Relaxed structures: ZrO2

In ZrO2, one Zr atom in 8 was replaced by Y or In. All runs used one cell of 24 atoms, in which the atoms and the lattice relaxed.

Y substituting for Zr in ZrO2 (Pca21), 1 in 8, spin-polarized, relaxed in r2SCAN:
24
Lattice="0.0357 5.1139 5.1274 0.0261 -5.1971 5.21 5.2586 -5.1504 0.0732" pbc="T T T"
O 1.399 -0.169 1.298
O 4.054 -5.005 1.396
O 3.278 -2.384 1.768
O 0.927 -2.803 1.939
Zr 5.119 -6.306 2.701
Zr 2.495 -4.07 2.699
O 3.816 -5.076 3.95
O 1.307 -0.268 3.868
O 4.478 -2.183 4.335
O 1.944 2.304 4.279
O 4.593 -7.396 4.521
O 1.958 -2.995 4.531
Zr 2.775 -6.411 5.222
Zr 0.158 -3.942 5.224
Zr 2.824 -1.234 5.173
Y 0.141 1.21 5.204
O 4.03 -5.142 6.612
O 1.492 -0.259 6.553
O 0.703 -2.953 7.038
O 3.547 -2.406 6.965
Zr 2.516 -4.029 7.796
Zr 5.146 -6.379 7.872
O 1.22 -0.219 9.078
O 3.881 -4.95 9.157

Y substituting for Zr in ZrO2 (Pca21), 1 in 8, spin-polarized, relaxed in PBEsol:
24
Lattice="0.0186 5.091 5.1088 0.0096 -5.1441 5.1614 5.2403 -5.1128 0.0411" pbc="T T T"
O 4.028 -4.948 1.336
O 1.377 -0.193 1.285
O 3.347 -2.308 1.783
Zr 5.087 -6.283 2.629
Zr 2.464 -3.973 2.62
O 1.296 -0.267 3.832
O 3.785 -5.016 3.879
O 4.473 -2.143 4.322
O 1.964 2.266 4.297
O 4.58 -7.329 4.464
O 1.948 -2.949 4.48
Zr 2.8 -1.175 5.128
Zr 2.771 -6.331 5.174
Zr 0.155 -3.943 5.163
Y 0.136 1.195 5.164
O 3.976 -5.041 6.527
O 1.454 -0.248 6.492
O 3.43 -2.322 6.919
O 0.724 -2.93 6.99
O 0.809 2.238 7.075
Zr 2.472 -3.984 7.713
Zr 5.084 -6.324 7.751
O 1.199 -0.211 9.018
O 3.857 -4.885 9.057

In substituting for Zr in ZrO2 (Pca21), 1 in 8, spin-polarized, relaxed in PBEsol:
24
Lattice="0.01 5.0894 5.1151 0.0059 -5.0789 5.1046 5.2427 -5.082 0.0032" pbc="T T T"
O 4.028 -4.883 1.273
O 1.391 -0.195 1.281
O 3.331 -2.21 1.813
Zr 5.084 -6.225 2.572
Zr 2.471 -3.915 2.556
O 3.781 -4.946 3.809
O 1.261 -0.221 3.83
O 4.507 -2.163 4.343
O 1.965 2.239 4.328
O 4.555 -7.277 4.395
O 1.941 -2.893 4.406
Zr 2.777 -6.249 5.102
Zr 0.164 -3.904 5.091
Zr 2.795 -1.153 5.101
In 0.178 1.22 5.158
O 4.01 -4.905 6.402
O 1.443 -0.212 6.444
O 0.716 -2.883 6.921
O 3.354 -2.197 6.929
O 0.732 2.231 7.056
Zr 5.092 -6.253 7.649
Zr 2.464 -3.912 7.645
O 3.857 -4.864 8.947
O 1.202 -0.175 8.963
